Crystal record: Rb4H4TeS3 (Cm)

Rb4H4TeS3 was built from KHTe (P1) by replacing 75% of the Te by S in an ordered pattern, then replacing K by Rb.

PBEsol: plane-wave DFT (our DFT code), gave the structure
HSE06: hybrid DFT (our DFT code), at the PBEsol geometry
r2SCAN: meta-GGA DFT (our DFT code), relaxed for itself

Computing times, on virtual CPUs of a shared Intel Xeon server
Method | k-points | One run
PBEsol (our DFT code) | 5×4×4 | 94 s on 1 CPU
r2SCAN (our DFT code) | 5×4×4 | 89 s on 1 CPU
PBE0 (VASP) | 3×2×2 | not given
HSE06 (our DFT code) | 3×2×2 | 98 s on 1 CPU
One run is the wall time to compute the 12-atom cell from scratch, at fixed geometry with those k-points, plus any analysis of its bands, orbitals and charges, which differs between methods.

The cell's proportions changed by 25% as it relaxed. Spin-orbit coupling is left out of the properties listed below, though the crystal holds Te. The formation energy's elemental references include the S8 molecule.

Method | Band gap (eV) | Formation energy (eV/atom) | Volume per atom (Å³) | Mean static permittivity
PBEsol | 1.17 | −0.603 | 24.65 | 8.6
HSE06 | 2.17 | n/a | n/a | n/a
r2SCAN | 1.48 | −0.708 | 26.24 | 6.8

In PBEsol the gap is indirect; the valence edge is mainly S p and Te p; the conduction edge is mainly S p and Te p. PBE0 typically makes a semiconductor's gap 0.5 eV too wide. The hybrid PBE0 in the program VASP disagrees on the band gap, giving 2.89 eV. The machine-learned potential MACE-MPA-0+D3(BJ) has no result, as it relaxes the crystal to another structure.

At 0 K, PBEsol finds no imaginary vibration at the zone centre.

The crystal is monoclinic (Cm). Its primitive cell in extended XYZ format, in Å:
12
Lattice="-2.698 4.5817 -0.0729 -2.5168 -4.4802 5.5067 5.8652 0.4643 6.042" pbc="T T T"
H -0.232 -2.623 5.61
H 2.555 2.108 5.847
H 2.948 1.44 5.857
H -2.536 1.291 5.548
Rb -0.088 0.012 0.197
Rb 0.347 0.348 5.186
Rb 0.685 -2.486 8.565
Rb -3.219 1.293 2.651
S -2.516 -1.347 4.657
S 0.708 3.636 4.588
S 2.977 -1.165 6.74
Te -2.556 -1.33 7.196